Relaxed structures: YInGa2O6

Biaxial strain was applied to YInGa2O6 in the (10-10) plane. Positive strain is tensile. The atoms and the rest of the lattice relaxed, so that the only stress is the imposed one.

YInGa2O6 (R3), +1% biaxial strain in the (10-10) plane, relaxed in PBE (VASP):
10
Lattice="4.793 2.7295 1.5388 4.793 -2.7304 1.5402 4.8001 0.0008 -3.1007" pbc="T T T"
O 8.397 -0.696 -1.794
O 5.983 0.948 -1.564
O 5.975 -1.852 -0.033
Ga 2.063 -0.002 0.007
Ga 5.06 0.003 -0.016
In 9.28 0.007 -0.007
Y 12.393 0.009 -0.027
O 8.406 1.919 0.283
O 8.398 -1.232 1.47
O 5.977 0.897 1.572

YInGa2O6 (R3), +2% biaxial strain in the (10-10) plane, relaxed in PBE (VASP):
10
Lattice="4.8371 2.7558 1.5137 4.8371 -2.7581 1.5178 4.8543 0.0023 -3.085" pbc="T T T"
O 8.478 -0.706 -1.795
O 6.049 0.957 -1.562
Y 12.504 0.017 -0.062
O 6.035 -1.878 -0.043
Ga 2.08 -0.004 0.015
Ga 5.099 0.01 -0.036
In 9.378 0.013 -0.02
O 8.502 1.936 0.252
O 8.483 -1.246 1.441
O 6.034 0.899 1.541

YInGa2O6 (R3), +3% biaxial strain in the (10-10) plane, relaxed in PBE (VASP):
10
Lattice="4.8795 2.7815 1.4827 4.8795 -2.7865 1.4916 4.9119 0.005 -3.0762" pbc="T T T"
O 8.554 -0.712 -1.808
O 6.116 0.969 -1.567
O 6.1 -1.911 -0.057
Ga 5.133 0.025 -0.062
Y 12.617 0.023 -0.109
Ga 2.092 -0.007 0.023
In 9.477 0.019 -0.044
O 8.608 1.954 0.208
O 8.568 -1.257 1.404
O 6.088 0.898 1.503

YInGa2O6 (R3), +3% biaxial strain in the (10-10) plane, other dimensions held, relaxed in PBE (VASP):
10
Lattice="4.8903 2.784 1.5605 4.8903 -2.784 1.5605 4.8903 0 -3.1211" pbc="T T T"
O 8.569 -0.718 -1.797
O 6.109 0.963 -1.567
O 6.1 -1.908 -0.027
Ga 2.086 -0.004 0.018
Ga 5.129 0.014 -0.015
In 9.464 0.015 0.009
Y 12.621 0.015 -0.01
O 8.591 1.965 0.287
O 8.581 -1.248 1.503
O 6.103 0.905 1.599
